Crystal record: GaAl4As5 (I-4m2)

The starting structure is that of AlAs (F-43m), with 1/5 of the Al replaced by Ga in one ordered arrangement.

Method
Structure relaxed by HSE06 in our DFT code. Relaxed separately: r2SCAN (our DFT code) and the machine-learned potential PET-OMAD-S.

Computing times, on virtual CPUs of a shared AMD EPYC server
Method | k-points | One run
HSE06 (our DFT code) | 6×6×6 | 1.9 min on 8 CPUs
HSE06 (VASP) | 4×4×4 | not given
r2SCAN (our DFT code) | 6×6×6 | 65 s on 1 CPU
r2SCAN+D4 (our DFT code) | 6×6×6 | 57 s on 1 CPU
PET-OMAD-S | n/a | under 1 s on 1 CPU
One run is the wall time to compute the 10-atom cell from scratch, at fixed geometry with those k-points, plus any analysis of its bands, orbitals and charges, which differs between methods. Semilocal runs correct the energies, forces and stresses of HSE06 (VASP) for a coarse k-mesh, and a single run's time leaves them out.

Structure
The crystal is tetragonal (I-4m2). Its primitive cell in POSCAR format:
GaAl4As5
1.0
0 -4.0213 0
-4.0213 0 0
2.0106 -2.0106 -14.187
Al Ga As
4 1 5
Direct
0.6 0.4 0.8
0.4 0.6 0.2
0.8 0.2 0.4
0.2 0.8 0.6
0 0 0
0.0502 0.4498 0.8997
0.4498 0.0502 0.1003
0.85 0.65 0.3
0.25 0.25 0.5
0.65 0.85 0.7

Properties
Band gap (eV): HSE06 gives 2.07, r2SCAN gives 1.79
Formation energy (eV/atom): HSE06 gives −0.593, r2SCAN gives −0.596, PET-OMAD-S gives −0.405
Volume per atom (Å³): HSE06 gives 22.94, r2SCAN gives 22.86, PET-OMAD-S gives 22.87
Bulk modulus (GPa): PET-OMAD-S gives 67

In HSE06 the gap is indirect; the valence edge is mainly As p; the conduction edge is mainly As s and Al p.

Experiment
The measured band gap is 2.133 eV at 2 K (Purón et al., 1999; on samples of about this composition whose sites are disordered), while HSE06 gives 2.07 eV.

Stability
At 0 K, PBEsol in our DFT code finds no imaginary vibration at the zone centre.